Relaxed structures: InAlI4

One point defect at a time was put into InAlI4: In vacancy; I vacancy (site 1 of 6); In interstitial. The perfect cell has 24 atoms. Its lattice was held, and the atoms relaxed.

InAlI4 (P21/m), relaxed in r2SCAN+rVV10:
{"group": "P2_1/m", "cell": {"a": 7.077, "b": 11.661, "c": 12.008, "beta": 96.15}, "sites": [["Al", "2e", 0.0666, 0.25, 0.0271], ["Al", "2e", 0.2772, 0.25, 0.5571], ["I", "2e", 0.0838, 0.75, 0.4879], ["I", "2e", 0.1208, 0.75, 0.1661], ["I", "2e", 0.1728, 0.75, 0.8275], ["I", "2e", 0.3988, 0.25, 0.3631], ["I", "4f", 0.2737, 0.072, 0.0517], ["I", "4f", 0.3869, 0.0692, 0.6631], ["In", "4f", 0.0928, 0.0178, 0.298]]}

InAlI4 (P21/m), relaxed in rVV10:
{"group": "P2_1/m", "cell": {"a": 7.069, "b": 11.708, "c": 12.038, "beta": 95.95}, "sites": [["Al", "2e", 0.0658, 0.25, 0.0249], ["Al", "2e", 0.2815, 0.25, 0.5589], ["I", "2e", 0.0844, 0.75, 0.4887], ["I", "2e", 0.1309, 0.75, 0.168], ["I", "2e", 0.1785, 0.75, 0.8285], ["I", "2e", 0.4055, 0.25, 0.3631], ["I", "4f", 0.2768, 0.071, 0.0479], ["I", "4f", 0.39, 0.0676, 0.6667], ["In", "4f", 0.0897, 0.0168, 0.2989]]}

A neutral In vacancy in InAlI4 (P21/m), 24-atom cell, spin-polarized, relaxed in r2SCAN+rVV10:
23
Lattice="7.0769 0 -0.0118 0 11.661 0 -1.2659 0 11.9414" pbc="T T T"
Al 0.37 2.82 0.49
I 1.782 4.994 0.569
I 1.796 0.841 0.985
I 0.638 8.747 1.954
I 5.509 3.216 2.154
In -0.078 5.842 2.966
I 4.034 7.089 3.44
I 2.021 3.674 4.379
I 5.221 11.022 4.549
Al 5.007 8.621 5.255
I 0.202 7.477 5.764
I 5.568 3.2 6.267
Al 1.018 3.034 6.65
I 1.705 0.675 7.333
I 3.638 8.525 7.413
In 5.297 11.562 8.165
I 1.832 4.68 8.422
In 5.658 5.845 8.604
I 0.127 8.815 9.833
I 5.093 2.782 10.124
I 3.82 10.795 11.304
I 3.894 6.687 11.409
Al 5.325 8.792 11.558

A neutral In vacancy in InAlI4 (P21/m), 24-atom cell, spin-polarized, relaxed in rVV10:
23
Lattice="7.0692 0 -0.0007 0 11.7085 0 -1.2458 0 11.9731" pbc="T T T"
Al 0.39 2.78 0.471
I 1.841 4.969 0.526
I 1.849 0.78 0.975
I 0.672 8.847 1.997
I 5.491 3.119 2.168
In -0.071 5.848 2.998
I 3.962 7.109 3.474
I 2.104 3.605 4.361
I 5.117 11.121 4.522
Al 4.942 8.697 5.28
I 0.202 7.606 5.817
I 5.582 3.236 6.254
Al 1.066 3.017 6.664
I 1.712 0.622 7.387
I 3.582 8.578 7.487
In 5.299 11.624 8.175
I 1.896 4.708 8.436
In 5.673 5.903 8.628
I 0.181 8.891 9.864
I 5.087 2.784 10.129
I 3.798 10.875 11.364
I 3.903 6.721 11.491
Al 5.344 8.864 11.623

A neutral I vacancy (site 1 of 6) in InAlI4 (P21/m), 24-atom cell, spin-polarized, relaxed in r2SCAN+rVV10:
23
Lattice="7.0769 0 -0.0118 0 11.661 0 -1.2659 0 11.9414" pbc="T T T"
Al 0.435 2.884 0.438
I 1.878 0.801 0.596
I 1.914 4.906 0.903
I 0.574 8.649 2.058
I 5.702 2.876 2.239
In 0.398 11.603 3.636
I 4.016 10.75 3.777
In 0.531 5.157 3.88
I 3.979 6.552 4.243
Al 4.577 8.785 5.301
I -0.007 8.838 5.887
I 5.444 2.979 6.208
Al 0.937 3.333 6.242
I 1.928 1.081 7.005
I 3.454 9.038 7.596
I 1.623 5.132 7.968
In 5.26 6.023 8.318
In 5.822 11.463 8.516
I 0.165 8.658 9.954
I 5.153 2.981 10.073
I 3.971 10.837 11.332
I 3.872 6.683 11.352
Al 5.346 8.726 11.662

A neutral I vacancy (site 1 of 6) in InAlI4 (P21/m), 24-atom cell, spin-polarized, relaxed in rVV10:
23
Lattice="7.0692 0 -0.0007 0 11.7085 0 -1.2458 0 11.9731" pbc="T T T"
I 1.855 0.786 0.34
Al 0.331 2.867 0.35
I 1.869 4.899 0.727
I 0.772 8.654 2.071
I 5.7 2.811 2.31
In 0.549 11.681 3.645
I 4.131 10.806 3.723
In 0.457 5.403 3.8
I 3.984 6.562 4.296
Al 4.63 8.846 5.331
I 0.085 8.828 5.911
I 5.428 2.984 6.242
Al 0.961 3.422 6.249
I 1.979 1.097 6.952
I 3.498 9.181 7.643
I 1.575 5.168 8.119
In 5.137 5.997 8.385
In 5.993 11.618 8.721
I 0.205 8.609 9.975
I 4.783 2.949 10.134
I 3.951 10.812 11.45
I 3.853 6.659 11.552
Al 5.393 8.703 11.754

A neutral In interstitial in InAlI4 (P21/m), 24-atom cell, relaxed in r2SCAN+rVV10:
25
Lattice="7.0769 0 -0.0118 0 11.661 0 -1.2659 0 11.9414" pbc="T T T"
Al 0.812 2.915 0.408
I 1.981 0.497 0.805
I 1.981 5.334 0.805
In 3.026 8.746 1.194
I 5.729 2.915 1.977
I -0.141 8.746 2.086
In 0.238 0.36 3.581
In 0.238 5.471 3.581
I 3.884 6.644 4.217
I 3.884 10.848 4.217
I 2.456 2.915 4.285
Al 4.613 8.746 5.453
I 0.046 8.746 5.907
I 5.92 2.915 6.039
Al 1.352 2.915 6.605
I 3.52 8.746 7.75
I 1.978 0.815 7.881
I 1.978 5.016 7.881
In 5.586 5.856 8.213
In 5.586 11.636 8.213
I 5.515 2.915 9.916
I 0.289 8.746 10.043
I 3.984 6.588 11.096
I 3.984 10.903 11.096
Al 5.266 8.746 11.469

A neutral In interstitial in InAlI4 (P21/m), 24-atom cell, relaxed in rVV10:
25
Lattice="7.0692 0 -0.0007 0 11.7085 0 -1.2458 0 11.9731" pbc="T T T"
Al 0.799 2.927 0.371
I 2.015 0.494 0.789
I 2.015 5.361 0.789
In 3.097 8.781 1.231
I 5.638 2.927 1.957
I -0.13 8.781 2.124
In 0.18 0.364 3.594
In 0.18 5.49 3.594
I 3.842 6.648 4.239
I 3.842 10.915 4.239
I 2.506 2.927 4.308
Al 4.586 8.781 5.48
I 0.064 8.781 5.922
I 5.921 2.927 6.044
Al 1.389 2.927 6.654
I 3.487 8.781 7.805
I 2.004 0.802 7.962
I 2.004 5.052 7.962
In 5.632 5.887 8.209
In 5.632 11.676 8.209
I 5.439 2.927 9.904
I 0.358 8.781 10.042
I 4.02 6.589 11.153
I 4.02 10.974 11.153
Al 5.311 8.781 11.507
